Relaxed structures: NbTi3Si4

One point defect at a time was put into NbTi3Si4: Ti-on-Si antisite (site 1 of 2); Ti vacancy (site 3 of 3); Nb vacancy. The perfect cell has 32 atoms. Its lattice was held, and the atoms relaxed.

A neutral Ti-on-Si antisite (site 1 of 2) in NbTi3Si4 (Pmmm), 32-atom cell, relaxed in PBE (Quantum ESPRESSO):
{"group": "Fmm2", "cell": {"a": 8.819, "b": 14.347, "c": 15.161}, "sites": [["Nb", "8c", 0, 0.1248, 0.7672], ["Nb", "8c", 0, 0.1271, 0.2799], ["Si", "4a", 0, 0, 0.1527], ["Si", "4a", 0, 0, 0.403], ["Si", "4a", 0, 0, 0.642], ["Si", "8c", 0, 0.2421, 0.9022], ["Si", "8c", 0, 0.2499, 0.6485], ["Si", "16e", 0.2311, 0.1234, 0.9013], ["Si", "16e", 0.2473, 0.1267, 0.1499], ["Ti", "4a", 0, 0, 0.9026], ["Ti", "8b", 0.25, 0.25, 0.0239], ["Ti", "8b", 0.25, 0.25, 0.2774], ["Ti", "8c", 0, 0.1264, 0.0331], ["Ti", "8c", 0, 0.1276, 0.5204], ["Ti", "8d", 0.2485, 0, 0.2742], ["Ti", "8d", 0.2492, 0, 0.5265]]}

A neutral Ti vacancy (site 3 of 3) in NbTi3Si4 (Pmmm), 32-atom cell, relaxed in PBE (Quantum ESPRESSO):
{"group": "Fmmm", "cell": {"a": 8.819, "b": 14.347, "c": 15.161}, "sites": [["Nb", "16o", 0.2368, 0.1235, 0.5], ["Si", "16j", 0.25, 0.25, 0.1259], ["Si", "16m", 0, 0.1199, 0.374], ["Si", "16m", 0, 0.127, 0.1225], ["Si", "16n", 0.2323, 0, 0.3727], ["Ti", "4a", 0, 0, 0], ["Ti", "8c", 0, 0.25, 0.25], ["Ti", "8h", 0, 0.2488, 0], ["Ti", "8i", 0, 0, 0.2416], ["Ti", "16k", 0.25, 0.1251, 0.25]]}
